Crystal record: La4N2O3 (C2/m)

The starting structure is a calculated one from the Alexandria database (agm005688034).

We optimised the atoms and lattice with plane-wave HSE06 in VASP, keeping the symmetry. For comparison we relaxed it with r2SCAN (VASP), the machine-learned potential SevenNet-l3i5 and PBEsol (VASP).

Computing times, on virtual CPUs of a shared Intel Xeon server
Method | k-points | One run
HSE06 (VASP) | 4×4×4 | 38 min on 16 CPUs
PBEsol (VASP) | 8×8×8 | 3.4 min on 8 CPUs
r2SCAN (VASP) | 8×8×8 | 3 min on 16 CPUs
SevenNet-l3i5 | n/a | under 1 s on 1 CPU
One run is the wall time to compute the 9-atom cell from scratch, at fixed geometry with those k-points, plus any analysis of its bands, orbitals and charges, which differs between methods. Semilocal runs correct the energies, forces and stresses of HSE06 (VASP) for a coarse k-mesh, and a single run's time leaves them out.

The HSE06 k-mesh is coarse, which can put its gap about 0.05 eV off.

data_La4N2O3
_symmetry_space_group_name_H-M 'C2/m'
_symmetry_Int_Tables_number 12
_cell_length_a 12.179
_cell_length_b 3.683
_cell_length_c 9.371
_cell_angle_alpha 90
_cell_angle_beta 124.67
_cell_angle_gamma 90
loop_
_atom_site_label
_atom_site_fract_x
_atom_site_fract_y
_atom_site_fract_z
N1 0.6396 0 0.3581
O1 0 0 0
O2 0.8123 0 0.1701
La1 0.2497 0 0.3364
La2 0.419 0 0.1162

At 0 K, SevenNet-l3i5 finds no imaginary vibration in a supercell of 36 atoms.

Band gap (eV): HSE06 gives 2.71, r2SCAN gives 1.94, PBEsol gives 1.54
Formation energy (eV/atom): HSE06 gives −2.537, r2SCAN gives −2.702, SevenNet-l3i5 gives −2.451, PBEsol gives −2.491
Volume per atom (Å³): HSE06 gives 19.20, r2SCAN gives 19.29, SevenNet-l3i5 gives 19.21, PBEsol gives 18.78
Bulk modulus (GPa): SevenNet-l3i5 gives 84
Harmonic-mean electron mass (m_e): r2SCAN gives 1.016

In HSE06 the gap is indirect; the conduction edge is mainly La d.